Relaxed structures: Hg3SeTe2

One point defect at a time was put into Hg3SeTe2: Te vacancy (site 1 of 2); Hg-on-Te antisite (site 2 of 2); H interstitial. The perfect cell has 24 atoms. Its lattice was held, and the atoms relaxed.

A neutral Te vacancy (site 1 of 2) in Hg3SeTe2 (P3m1), 24-atom cell, relaxed in PBEsol (VASP):
{"group": "P3", "cell": {"a": 9.048, "c": 11.066}, "sites": [["Hg", "1a", 0, 0, 0.6887], ["Hg", "1b", "1/3", "2/3", 0.3786], ["Hg", "1c", "2/3", "1/3", 0.0682], ["Hg", "3d", 0.1389, 0.7833, 0.9818], ["Hg", "3d", 0.3191, 0.1693, 0.339], ["Hg", "3d", 0.5101, 0.3809, 0.6444], ["Se", "1a", 0, 0, 0.4291], ["Se", "3d", 0.501, 0.0099, 0.4145], ["Te", "1b", "1/3", "2/3", 0.1037], ["Te", "3d", 0.1428, 0.7911, 0.7298], ["Te", "3d", 0.3172, 0.1354, 0.084]]}

A neutral Hg-on-Te antisite (site 2 of 2) in Hg3SeTe2 (P3m1), 24-atom cell, relaxed in PBEsol (VASP):
{"group": "P3m1", "cell": {"a": 9.048, "c": 11.066}, "sites": [["Hg", "1a", 0, 0, 0.1059], ["Hg", "1a", 0, 0, 0.374], ["Hg", "1b", "1/3", "2/3", 0.9922], ["Hg", "1c", "2/3", "1/3", 0.6595], ["Hg", "3d", 0.1652, 0.3304, 0.6527], ["Hg", "3d", 0.3292, 0.1646, 0.0022], ["Hg", "3d", 0.5033, 0.0066, 0.34], ["Se", "1c", "2/3", "1/3", 0.4158], ["Se", "3d", 0.1682, 0.3364, 0.4108], ["Te", "1b", "1/3", "2/3", 0.7385], ["Te", "3d", 0.0017, 0.5009, 0.0855], ["Te", "3d", 0.3316, 0.1658, 0.7468]]}

A neutral H interstitial in Hg3SeTe2 (P3m1), 24-atom cell, relaxed in PBEsol (VASP):
25
Lattice="9.0477 0 0 -4.5238 7.8355 0 0 0 11.0659" pbc="T T T"
Hg -0.067 7.784 0.017
Te 4.557 2.585 0.939
Te -2.342 6.471 0.948
Te 2.267 6.541 0.937
Te 0.053 2.629 0.989
Hg -1.681 6.847 3.633
Hg 4.563 2.458 3.727
Hg 2.163 6.621 3.724
Hg -0.059 2.563 3.792
H 5.399 5.712 4.204
Se 6.783 1.29 4.616
Se 2.249 1.371 4.594
Se 0.066 5.156 4.596
Se 4.172 5.006 4.715
Hg 2.334 1.275 7.238
Hg 0.016 5.279 7.24
Hg 6.8 1.294 7.266
Hg 4.503 5.197 7.44
Te 0.035 0.012 8.216
Te -2.223 3.914 8.214
Te 4.553 0.002 8.283
Te 2.211 3.875 8.252
Hg -0.022 0.067 11.006
Hg -2.198 3.851 11.003
Hg 2.313 3.925 11.048
